Cs2NaGaCl6 (R-3m)

This crystal was modelled from Cs2LiScCl6 (R-3m) by replacing Sc by Ga, then replacing Li by Na.

We optimised the atoms and lattice with plane-wave PBEsol in GPAW, keeping the symmetry. We then ran the hybrid HSE06@PBE (GPAW) and r2SCAN+D3(BJ) (VASP) on the result. For comparison we relaxed it with the machine-learned potential MACE-MPA-0.

Computing times, on virtual CPUs of a shared server
Method | k-points | One run
PBEsol (GPAW) | 3×3×3 | 3.5 min on 4 CPUs
r2SCAN+D3(BJ) (VASP) | 3×3×3 | not given
HSE06@PBE (GPAW) | 2×2×2 | 4.7 min on 6 CPUs
MACE-MPA-0 | n/a | under 1 s on 1 CPU
One run is the wall time to compute the 20-atom cell from scratch, at fixed geometry with those k-points, plus any analysis of its bands, orbitals and charges, which differs between methods.

{"space_group": "R-3m (No. 166, hexagonal axes)", "abc_angstrom": [7.238, 7.238, 36.657], "angles": [90, 90, 120], "sites": [["Na", "6c", 0, 0, 0.4112], ["Cl", "18h", 0.0208, 0.5104, 0.1292], ["Cl", "18h", 0.1542, 0.3083, 0.0375], ["Ga", "3a", 0, 0, 0], ["Ga", "3b", 0, 0, 0.5], ["Cs", "6c", 0, 0, 0.1264], ["Cs", "6c", 0, 0, 0.2907]]}

Property | Method and value
Band gap (eV) | PBEsol gives 3.22, HSE06@PBE gives 4.67, r2SCAN+D3(BJ) gives 3.90
Formation energy (eV/atom) | PBEsol gives −1.722, MACE-MPA-0 gives −1.754
Volume per atom (Å³) | PBEsol gives 27.72, MACE-MPA-0 gives 30.04
Harmonic-mean electron mass (m_e) | PBEsol gives 0.733, r2SCAN+D3(BJ) gives 0.833
Harmonic-mean hole mass (m_e) | PBEsol gives 1.97, r2SCAN+D3(BJ) gives 2.07

In PBEsol the gap is direct; the valence edge is mainly Cl p; the conduction edge is mainly Ga s and Cl p.

At 0 K, MACE-MPA-0 finds a vibration that is very soft or unstable.